Relaxed structures: VW2N3

Biaxial strain was applied to VW2N3 in the (0001) plane. Positive strain is tensile. The atoms and the rest of the lattice relaxed, so that the only stress is the imposed one.

VW2N3 (R32), relaxed in LDA (VASP):
{"group": "R32", "cell": {"a": 4.86, "c": 16.578}, "sites": [["N", "18f", 0.0004, 0.337, 0.5815], ["V", "6c", 0, 0, 0.1661], ["W", "3a", 0, 0, 0], ["W", "3b", 0, 0, 0.5], ["W", "6c", 0, 0, 0.3317]]}

VW2N3 (R32), -2.4% biaxial strain in the (0001) plane, relaxed in LDA (VASP):
{"group": "R32", "cell": {"a": 4.744, "c": 16.793}, "sites": [["N", "18f", 0.0001, 0.3376, 0.581], ["V", "6c", 0, 0, 0.1661], ["W", "3a", 0, 0, 0], ["W", "3b", 0, 0, 0.5], ["W", "6c", 0, 0, 0.3318]]}

VW2N3 (R32), -1.2% biaxial strain in the (0001) plane, relaxed in LDA (VASP):
{"group": "R32", "cell": {"a": 4.802, "c": 16.685}, "sites": [["N", "18f", 0.0002, 0.3373, 0.5813], ["V", "6c", 0, 0, 0.1661], ["W", "3a", 0, 0, 0], ["W", "3b", 0, 0, 0.5], ["W", "6c", 0, 0, 0.3318]]}

VW2N3 (R32), +1.2% biaxial strain in the (0001) plane, relaxed in LDA (VASP):
{"group": "R32", "cell": {"a": 4.919, "c": 16.471}, "sites": [["N", "18f", 0.0005, 0.3367, 0.5817], ["V", "6c", 0, 0, 0.1662], ["W", "3a", 0, 0, 0], ["W", "3b", 0, 0, 0.5], ["W", "6c", 0, 0, 0.3317]]}

VW2N3 (R32), +2.4% biaxial strain in the (0001) plane, relaxed in LDA (VASP):
{"group": "R32", "cell": {"a": 4.977, "c": 16.366}, "sites": [["N", "18f", 0.0006, 0.3364, 0.5819], ["V", "6c", 0, 0, 0.1662], ["W", "3a", 0, 0, 0], ["W", "3b", 0, 0, 0.5], ["W", "6c", 0, 0, 0.3316]]}

VW2N3 (R32), +2.4% biaxial strain in the (0001) plane, other dimensions held, relaxed in LDA (VASP):
{"group": "R32", "cell": {"a": 4.977, "c": 16.578}, "sites": [["N", "18f", 0.0005, 0.3359, 0.5821], ["V", "6c", 0, 0, 0.1661], ["W", "3a", 0, 0, 0], ["W", "3b", 0, 0, 0.5], ["W", "6c", 0, 0, 0.3316]]}
